Relaxed structures: Cd3ZnS3Te

In Cd3ZnS3Te, every Zn atom was replaced by Be, Mg, Sn or Hg. Each began in the structure of Cd3ZnS3Te, and the atoms and the lattice relaxed within its symmetry.

Cd3ZnS3Te (R3m), relaxed in HSE06 (our DFT code):
{"group": "R3m", "cell": {"a": 8.367, "c": 10.378}, "sites": [["Cd", "9b", 0.0168, 0.5084, 0.9931], ["S", "9b", 0.016, 0.508, 0.747], ["Te", "3a", 0, 0, 0.7633], ["Zn", "3a", 0, 0, 0.0164]]}

Cd3ZnS3Te (R3m), relaxed in r2SCAN+rVV10 (our DFT code):
{"group": "R3m", "cell": {"a": 8.299, "c": 10.316}, "sites": [["Cd", "9b", 0.0181, 0.509, 0.993], ["S", "9b", 0.0177, 0.5089, 0.747], ["Te", "3a", 0, 0, 0.7639], ["Zn", "3a", 0, 0, 0.0162]]}

Cd3ZnS3Te (R3m), relaxed in LC-ωPBE (our DFT code):
{"group": "R3m", "cell": {"a": 8.241, "c": 10.228}, "sites": [["Cd", "9b", 0.0176, 0.5088, 0.9932], ["S", "9b", 0.0165, 0.5082, 0.7472], ["Te", "3a", 0, 0, 0.7631], ["Zn", "3a", 0, 0, 0.0157]]}

Cd3ZnS3Te (R3m), relaxed in vdW-DF (SIESTA):
{"group": "R3m", "cell": {"a": 8.513, "c": 10.602}, "sites": [["Cd", "9b", 0.0161, 0.5081, 0.992], ["S", "9b", 0.0164, 0.5082, 0.7467], ["Te", "3a", 0, 0, 0.765], ["Zn", "3a", 0, 0, 0.0186]]}

Cd3BeS3Te (R3m), relaxed in PBEsol (our DFT code):
{"group": "R3m", "cell": {"a": 8.042, "c": 10.143}, "sites": [["Be", "3a", 0, 0, 0.021], ["Cd", "9b", 0.0146, 0.5073, 0.99], ["S", "9b", 0.037, 0.5185, 0.7432], ["Te", "3a", 0, 0, 0.7795]]}

Cd3BeS3Te (R3m), relaxed in r2SCAN (our DFT code):
{"group": "R3m", "cell": {"a": 8.116, "c": 10.237}, "sites": [["Be", "3a", 0, 0, 0.0209], ["Cd", "9b", 0.0148, 0.5074, 0.9902], ["S", "9b", 0.0378, 0.5189, 0.7434], ["Te", "3a", 0, 0, 0.7783]]}

Cd3BeS3Te (R3m), relaxed in r2SCAN+rVV10 (our DFT code):
{"group": "R3m", "cell": {"a": 8.075, "c": 10.199}, "sites": [["Be", "3a", 0, 0, 0.0208], ["Cd", "9b", 0.0151, 0.5076, 0.9901], ["S", "9b", 0.0376, 0.5188, 0.7434], ["Te", "3a", 0, 0, 0.7787]]}

Cd3BeS3Te (R3m), relaxed in LC-ωPBE (our DFT code):
{"group": "R3m", "cell": {"a": 8.026, "c": 10.098}, "sites": [["Be", "3a", 0, 0, 0.019], ["Cd", "9b", 0.0154, 0.5077, 0.9908], ["S", "9b", 0.0357, 0.5178, 0.7438], ["Te", "3a", 0, 0, 0.7772]]}

Cd3MgS3Te (R3m), relaxed in PBEsol (our DFT code):
{"group": "R3m", "cell": {"a": 8.407, "c": 10.332}, "sites": [["Cd", "9b", 0.0162, 0.5081, 0.9932], ["Mg", "3a", 0, 0, 0.0213], ["S", "9b", 0.0047, 0.5024, 0.7473], ["Te", "3a", 0, 0, 0.7573]]}

Cd3MgS3Te (R3m), relaxed in r2SCAN (our DFT code):
{"group": "R3m", "cell": {"a": 8.466, "c": 10.432}, "sites": [["Cd", "9b", 0.0169, 0.5085, 0.9935], ["Mg", "3a", 0, 0, 0.0197], ["S", "9b", 0.0073, 0.5036, 0.7476], ["Te", "3a", 0, 0, 0.7571]]}

Cd3MgS3Te (R3m), relaxed in r2SCAN+rVV10 (our DFT code):
{"group": "R3m", "cell": {"a": 8.427, "c": 10.385}, "sites": [["Cd", "9b", 0.0171, 0.5085, 0.9934], ["Mg", "3a", 0, 0, 0.02], ["S", "9b", 0.0071, 0.5035, 0.7475], ["Te", "3a", 0, 0, 0.7574]]}

Cd3MgS3Te (R3m), relaxed in LC-ωPBE (our DFT code):
{"group": "R3m", "cell": {"a": 8.376, "c": 10.295}, "sites": [["Cd", "9b", 0.017, 0.5085, 0.9939], ["Mg", "3a", 0, 0, 0.0192], ["S", "9b", 0.0055, 0.5028, 0.7478], ["Te", "3a", 0, 0, 0.7558]]}

Cd3SnS3Te (R3m), relaxed in HSE06 (our DFT code):
{"group": "R3m", "cell": {"a": 8.968, "c": 9.846}, "sites": [["Cd", "9b", 0.0102, 0.5051, 0.9923], ["S", "9b", 0.1795, 0.359, 0.0664], ["Sn", "3a", 0, 0, 0.0601], ["Te", "3a", 0, 0, 0.7636]]}

Cd3SnS3Te (R3m), relaxed in PBEsol (our DFT code):
{"group": "R3m", "cell": {"a": 8.86, "c": 9.697}, "sites": [["Cd", "9b", 0.0062, 0.5031, 0.9912], ["S", "9b", 0.1797, 0.3594, 0.0633], ["Sn", "3a", 0, 0, 0.0694], ["Te", "3a", 0, 0, 0.7672]]}

Cd3SnS3Te (R3m), relaxed in r2SCAN (our DFT code):
{"group": "R3m", "cell": {"a": 8.955, "c": 9.818}, "sites": [["Cd", "9b", 0.0087, 0.5044, 0.9919], ["S", "9b", 0.1797, 0.3594, 0.0652], ["Sn", "3a", 0, 0, 0.0635], ["Te", "3a", 0, 0, 0.7652]]}

Cd3SnS3Te (R3m), relaxed in r2SCAN+rVV10 (our DFT code):
{"group": "R3m", "cell": {"a": 8.906, "c": 9.722}, "sites": [["Cd", "9b", 0.0063, 0.5032, 0.9915], ["S", "9b", 0.1797, 0.3594, 0.063], ["Sn", "3a", 0, 0, 0.0686], ["Te", "3a", 0, 0, 0.7678]]}

Cd3SnS3Te (R3m), relaxed in LC-ωPBE (our DFT code):
{"group": "R3m", "cell": {"a": 8.864, "c": 9.615}, "sites": [["Cd", "9b", 0.008, 0.504, 0.9924], ["S", "9b", 0.1806, 0.3611, 0.0639], ["Sn", "3a", 0, 0, 0.0647], ["Te", "3a", 0, 0, 0.7666]]}

Cd3HgS3Te (R3m), relaxed in HSE06 (our DFT code):
{"group": "R3m", "cell": {"a": 8.58, "c": 10.483}, "sites": [["Cd", "9b", 0.0215, 0.5107, 0.9968], ["Hg", "3a", 0, 0, 0.0087], ["S", "9b", 0.1669, 0.3338, 0.0849], ["Te", "3a", 0, 0, 0.7464]]}

Cd3HgS3Te (R3m), relaxed in PBEsol (our DFT code):
{"group": "R3m", "cell": {"a": 8.498, "c": 10.371}, "sites": [["Cd", "9b", 0.0224, 0.5112, 0.9969], ["Hg", "3a", 0, 0, 0.0089], ["S", "9b", 0.167, 0.334, 0.085], ["Te", "3a", 0, 0, 0.7452]]}

Cd3HgS3Te (R3m), relaxed in r2SCAN (our DFT code):
{"group": "R3m", "cell": {"a": 8.578, "c": 10.468}, "sites": [["Cd", "9b", 0.0225, 0.5112, 0.9969], ["Hg", "3a", 0, 0, 0.0083], ["S", "9b", 0.1672, 0.3344, 0.0852], ["Te", "3a", 0, 0, 0.7454]]}

Cd3HgS3Te (R3m), relaxed in r2SCAN+rVV10 (our DFT code):
{"group": "R3m", "cell": {"a": 8.532, "c": 10.411}, "sites": [["Cd", "9b", 0.023, 0.5115, 0.9971], ["Hg", "3a", 0, 0, 0.0081], ["S", "9b", 0.167, 0.3339, 0.0853], ["Te", "3a", 0, 0, 0.7449]]}

Cd3HgS3Te (R3m), relaxed in LC-ωPBE (our DFT code):
{"group": "R3m", "cell": {"a": 8.444, "c": 10.339}, "sites": [["Cd", "9b", 0.0209, 0.5104, 0.9962], ["Hg", "3a", 0, 0, 0.0098], ["S", "9b", 0, 0.5, 0.7513], ["Te", "3a", 0, 0, 0.7476]]}

Cd3HgS3Te (R3m), relaxed in vdW-DF (SIESTA):
{"group": "R3m", "cell": {"a": 8.74, "c": 10.689}, "sites": [["Cd", "9b", 0.0208, 0.5104, 0.9956], ["Hg", "3a", 0, 0, 0.0124], ["S", "9b", 0.1674, 0.3348, 0.0842], ["Te", "3a", 0, 0, 0.7482]]}

Cd3SnS3Te (R3m), held on the lattice of Cd3ZnS3Te, relaxed in HSE06 (our DFT code):
{"group": "R3m", "cell": {"a": 8.367, "c": 10.378}, "sites": [["Cd", "9b", 0.1733, 0.3467, 0.3096], ["S", "9b", 0.1834, 0.3667, 0.0655], ["Sn", "3a", 0, 0, 0.0856], ["Te", "3a", 0, 0, 0.7892]]}

Cd3SnS3Te (R3m), held on the lattice of Cd3ZnS3Te, relaxed in PBEsol (our DFT code):
{"group": "R3m", "cell": {"a": 8.268, "c": 10.272}, "sites": [["Cd", "9b", 0.1778, 0.3556, 0.3066], ["S", "9b", 0.1822, 0.3644, 0.0604], ["Sn", "3a", 0, 0, 0.1045], ["Te", "3a", 0, 0, 0.7943]]}

Cd3SnS3Te (R3m), held on the lattice of Cd3ZnS3Te, relaxed in r2SCAN (our DFT code):
{"group": "R3m", "cell": {"a": 8.343, "c": 10.362}, "sites": [["Cd", "9b", 0.1753, 0.3506, 0.3082], ["S", "9b", 0.1833, 0.3666, 0.0638], ["Sn", "3a", 0, 0, 0.0919], ["Te", "3a", 0, 0, 0.7921]]}

Cd3SnS3Te (R3m), held on the lattice of Cd3ZnS3Te, relaxed in r2SCAN+rVV10 (our DFT code):
{"group": "R3m", "cell": {"a": 8.299, "c": 10.317}, "sites": [["Cd", "9b", 0.1774, 0.3547, 0.307], ["S", "9b", 0.1829, 0.3658, 0.0618], ["Sn", "3a", 0, 0, 0.0986], ["Te", "3a", 0, 0, 0.7949]]}

Cd3SnS3Te (R3m), held on the lattice of Cd3ZnS3Te, relaxed in LC-ωPBE (our DFT code):
{"group": "R3m", "cell": {"a": 8.242, "c": 10.227}, "sites": [["Cd", "9b", 0.1749, 0.3499, 0.3086], ["S", "9b", 0.1842, 0.3684, 0.0644], ["Sn", "3a", 0, 0, 0.0887], ["Te", "3a", 0, 0, 0.7922]]}
